Crystal record: NbReS4 (P-1)

The starting structure is that of ReSe2 (P-1), with half of the Re replaced by Nb and Se replaced by S in one ordered arrangement.

How was it computed?
The geometry is from r2SCAN+D3(BJ) (our DFT code, 500 eV cutoff) under symmetry constraints. Values from rVV10 (our DFT code) follow a separate relaxation.

Computing times, on virtual CPUs of a shared AMD EPYC server
Method | k-points | One run
r2SCAN+D3(BJ) (our DFT code) | 5×6×6 | 2 min on 1 CPU
r2SCAN+D3(BJ) (VASP) | 5×6×6 | not given
rVV10 (our DFT code) | 5×6×6 | 87 s on 1 CPU
r2SCAN (our DFT code) | 5×6×6 | 79 s on 1 CPU
MVS (VASP) | 5×6×6 | not given
HSEsol (our DFT code) | 5×6×6 | 88 s on 6 CPUs
One run is the wall time to compute the 12-atom cell from scratch, at fixed geometry with those k-points, plus any analysis of its bands, orbitals and charges, which differs between methods.

The formation energy's elemental references include the S8 molecule. The density of states is a broadened average over interpolated bands, and can be 20% or more from the value at the Fermi level itself.

Where are the atoms?
The crystal is triclinic (P-1). Its primitive cell in extended XYZ format, in Å:
12
Lattice="1.7384 1.0415 -6.0217 -3.3339 -5.6482 -0.1213 -3.3142 5.6982 0.1074" pbc="T T T"
S -1.622 -2.774 -4.639
S -3.288 3.866 -1.396
S -1.516 2.931 -4.69
S -3.393 -1.84 -1.346
S -4.977 0.996 -1.766
S 0.067 0.095 -4.27
S -1.559 1.013 -1.536
S -3.35 0.078 -4.499
Nb -3.045 2.14 -3.013
Nb -1.865 -1.049 -3.022
Re -3.356 -3.4 -3.126
Re -1.553 4.492 -2.91

What does the calculation predict?
Formation energy (eV/atom): r2SCAN+D3(BJ) gives −0.979, rVV10 gives −0.879
Volume per atom (Å³): r2SCAN+D3(BJ) gives 19.00, rVV10 gives 19.61
Bulk modulus (GPa): rVV10 gives 49
Density of states within 0.4 eV of E_F (states/eV per atom): r2SCAN+D3(BJ) gives 0.30, rVV10 gives 0.38
Shear modulus (GPa): rVV10 gives 24
Highest phonon at Γ (cm⁻¹): rVV10 gives 422

It has no band gap in r2SCAN+D3(BJ), and the states at the Fermi level are mainly S p, Re d and Nb d.

What is known of its stability?
At 0 K, rVV10 finds no imaginary vibration at the zone centre.